Relaxed structures: VMoSe3S

Hydrostatic pressure was applied to VMoSe3S. The atoms and the lattice relaxed at each pressure.

VMoSe3S (P3m1), at 1 GPa, spin-polarized, relaxed in PBE+D3(BJ):
{"group": "P3m1", "cell": {"a": 3.234, "c": 12.218}, "sites": [["Mo", "1a", 0, 0, 0.7579], ["S", "1c", "2/3", "1/3", 0.882], ["Se", "1a", 0, 0, 0.1159], ["Se", "1a", 0, 0, 0.3786], ["Se", "1c", "2/3", "1/3", 0.6186], ["V", "1c", "2/3", "1/3", 0.247]]}

VMoSe3S (P3m1), at 2 GPa, spin-polarized, relaxed in PBE+D3(BJ):
{"group": "P3m1", "cell": {"a": 3.223, "c": 12.092}, "sites": [["Mo", "1a", 0, 0, 0.7579], ["S", "1c", "2/3", "1/3", 0.8833], ["Se", "1a", 0, 0, 0.1147], ["Se", "1a", 0, 0, 0.3799], ["Se", "1c", "2/3", "1/3", 0.617], ["V", "1c", "2/3", "1/3", 0.2471]]}

VMoSe3S (P3m1), at 3 GPa, spin-polarized, relaxed in PBE+D3(BJ):
{"group": "P3m1", "cell": {"a": 3.212, "c": 11.986}, "sites": [["Mo", "1a", 0, 0, 0.7579], ["S", "1c", "2/3", "1/3", 0.8845], ["Se", "1a", 0, 0, 0.1137], ["Se", "1a", 0, 0, 0.3811], ["Se", "1c", "2/3", "1/3", 0.6157], ["V", "1c", "2/3", "1/3", 0.2472]]}
